Relaxed structures: ZnC4H2O4

In ZnC4H2O4, one C atom in 16 (next to 1 H) was replaced by Al, Si or P. All runs used one cell of 44 atoms, in which the atoms and the lattice relaxed.

Si substituting for C (next to 1 H) in ZnC4H2O4 (C2/c), 1 in 16, relaxed in PBEsol:
44
Lattice="0.0913 6.5543 -0.0225 6.9646 0.1003 0.233 -1.5276 -3.2559 -13.6423" pbc="T T T"
C -0.145 -1.666 -13.1
H -0.901 -0.878 -13.009
Si 3.611 2.436 -12.733
H 3.442 -2.66 -12.458
C 0.107 -2.469 -11.886
O 1.112 3.187 -11.896
O 4.589 0.33 -11.394
C 3.711 1.238 -11.244
O -0.583 -2.267 -10.837
O 2.966 1.313 -10.228
Zn 1.382 2.491 -10.07
Zn 5.018 -0.904 -9.948
O 0.034 1.145 -9.687
O 3.491 -2.058 -9.539
C -0.532 0.816 -8.6
O 1.76 3.669 -8.595
C 2.796 4.409 -8.567
O 5.613 -0.055 -8.311
C -0.264 1.581 -7.365
H 0.514 2.351 -7.409
C 2.972 -1.396 -7.298
H 3.802 -0.684 -7.31
H 1.542 4.206 -6.188
C 2.353 4.941 -6.204
H 5.191 0.754 -5.964
C 5.99 1.502 -6.013
O 0.234 3.031 -5.033
C 2.553 -0.908 -4.908
O 3.452 -0.007 -4.941
C 6.206 2.338 -4.808
O 2.015 5.346 -3.876
O 5.404 2.258 -3.835
Zn 3.999 0.979 -3.375
Zn 0.542 4.098 -3.424
O 6.03 5.422 -2.903
O 2.507 2.13 -2.846
C 1.794 2.259 -1.81
O 0.857 3.114 -1.759
C 5.433 5.709 -1.812
O 4.556 0.175 -1.741
H 2.816 0.64 -0.718
C 2.041 1.408 -0.612
H 5.953 3.936 -0.63
C 5.565 4.957 -0.593

P substituting for C (next to 1 H) in ZnC4H2O4 (C2/c), 1 in 16, spin-polarized, relaxed in PBEsol:
44
Lattice="0.0132 6.6284 0.0764 7.0828 0.0175 0.3216 -1.6849 -3.4724 -13.6435" pbc="T T T"
C -0.391 -1.853 -13.033
H -1.183 -1.098 -13.005
H 2.668 3.008 -12.628
P 4.007 2.554 -12.467
C -0.081 -2.551 -11.766
O 0.838 3.181 -11.705
O 4.676 0.255 -11.334
C 3.812 1.174 -11.239
O -0.684 -2.255 -10.691
O 2.934 1.234 -10.34
Zn 1.359 2.387 -10.014
Zn 4.987 -0.997 -9.872
O 0.004 1.044 -9.604
O 3.456 -2.162 -9.527
C -0.689 0.8 -8.571
O 1.766 3.451 -8.455
C 2.734 4.275 -8.433
O 5.485 -0.073 -8.244
C -0.463 1.561 -7.324
H 0.338 2.308 -7.329
C 2.973 -1.622 -7.247
H 3.786 -0.888 -7.249
H 1.464 4.032 -6.058
C 2.27 4.774 -6.062
H 5.059 0.649 -5.903
C 5.867 1.389 -5.912
O -0.053 2.998 -4.986
C 2.519 -1.144 -4.862
O 3.437 -0.263 -4.856
C 6.078 2.171 -4.673
O 1.857 5.207 -3.752
O 5.326 1.994 -3.672
Zn 0.346 3.997 -3.374
Zn 3.903 0.697 -3.242
O 2.393 1.881 -2.816
O 5.974 5.26 -2.699
C 1.709 2.119 -1.779
O 0.776 2.985 -1.769
O 4.564 -0.077 -1.613
C 5.535 5.693 -1.58
H 2.784 0.64 -0.546
C 1.98 1.384 -0.518
H 6.849 4.462 -0.326
C 6.077 5.238 -0.324
